Relaxed structures: Co2PdNi

In Co2PdNi, every Pd atom was replaced by Cu, Ru, In or Pt. Each began in the structure of Co2PdNi, and the atoms and the lattice relaxed within its symmetry.

Co2InNi (Cmmm), held on the lattice of Co2PdNi, spin-polarized, relaxed in PBEsol (VASP):
{"group": "Cmmm", "cell": {"a": 5.014, "b": 7.282, "c": 2.543}, "sites": [["Co", "4f", 0.25, 0.25, 0.5], ["In", "2a", 0, 0, 0], ["Ni", "2b", 0, 0.5, 0]]}
